Relaxed structures: BiPTa2O4S4

In a sheet of BiPTa2O4S4, every P atom was replaced by Sc, As, Y or Sb. Each began in the structure of BiPTa2O4S4, and the atoms and the in-plane lattice relaxed within its symmetry.

A sheet of BiPTa2O4S4, relaxed in PBEsol (VASP):
12
Lattice="7.2178 0.0079 0 -3.056 5.8892 0 0 0 15.6386" pbc="T T F"
S 1.949 0.921 6.454
S 5.359 0.912 6.525
S 3.982 3.935 6.51
S 0.347 4.008 6.454
P 0.504 5.868 7.478
Ta 5.567 2.922 8.168
Bi 2.134 2.976 8.15
Ta 4.067 5.814 8.168
O -0.12 1.806 8.757
O -1.666 4.742 8.846
O 4.253 2.247 9.169
O 2.758 5.128 9.169

A sheet of ScBiTa2O4S4, relaxed in PBEsol (VASP):
12
Lattice="7.3156 -0.0267 0 -3.1258 6.0238 0 0 0 15.8544" pbc="T T F"
S 5.826 1.112 6.45
S 4.005 3.989 6.618
S 1.866 0.833 6.821
S 0.193 4.058 6.821
Sc 4.092 0.212 7.883
Ta 5.695 2.95 8.23
Bi 2.074 2.987 8.173
Ta 4.128 5.97 8.23
O -0.215 1.8 9.002
O 4.302 1.919 8.967
O 2.483 5.425 8.967
O -1.992 4.701 9.093

A sheet of BiAsTa2O4S4, relaxed in PBEsol (VASP):
12
Lattice="7.252 -0.0074 0 -3.083 5.9412 0 0 0 15.8083" pbc="T T F"
S 1.877 0.939 6.547
S 0.307 3.965 6.547
S 5.471 0.954 6.596
S 4 3.961 6.605
As 0.519 5.925 7.674
Bi 2.134 2.993 8.197
Ta 5.607 2.933 8.263
Ta 4.084 5.867 8.263
O -0.141 1.812 8.891
O -1.687 4.781 8.938
O 4.268 2.235 9.227
O 2.743 5.173 9.227

A sheet of YBiTa2O4S4, relaxed in PBEsol (VASP):
12
Lattice="7.1443 -0.1245 0 -3.1331 6.0378 0 0 0 15.8978" pbc="T T F"
S 1.787 0.828 6.639
S 5.469 0.922 6.597
S 0.139 4.003 6.639
S 3.921 3.951 6.59
Bi 1.979 2.943 8.006
Ta 5.543 2.846 8.202
Ta 3.952 5.912 8.202
Y 3.642 -0.026 8.377
O -0.171 1.827 8.979
O -1.694 4.869 8.967
O 4.177 1.995 9.158
O 2.469 5.286 9.158

A sheet of BiSbTa2O4S4, relaxed in PBEsol (VASP):
12
Lattice="7.3589 -0.004 0 -3.1256 6.0234 0 0 0 15.8586" pbc="T T F"
S 1.838 0.956 6.576
S 5.605 0.997 6.621
S 0.277 3.964 6.576
S 4.072 4.024 6.615
Sb 0.543 6.016 7.921
Bi 2.163 3.034 8.123
Ta 5.713 2.971 8.272
Ta 4.155 5.972 8.272
O -0.167 1.825 8.928
O -1.725 4.839 8.932
O 4.353 2.279 9.222
O 2.806 5.259 9.222

A sheet of BiAsTa2O4S4, held on the lattice of BiPTa2O4S4, relaxed in PBEsol (VASP):
12
Lattice="7.2176 0.0078 0 -3.056 5.8892 0 0 0 15.6386" pbc="T T F"
S 1.857 0.941 6.438
S 0.31 3.921 6.438
S 5.454 0.962 6.497
S 3.989 3.939 6.511
As 0.52 5.876 7.563
Bi 2.127 2.972 8.113
Ta 5.587 2.921 8.172
Ta 4.077 5.831 8.172
O -0.123 1.805 8.815
O -1.653 4.748 8.852
O 4.25 2.222 9.139
O 2.736 5.141 9.139
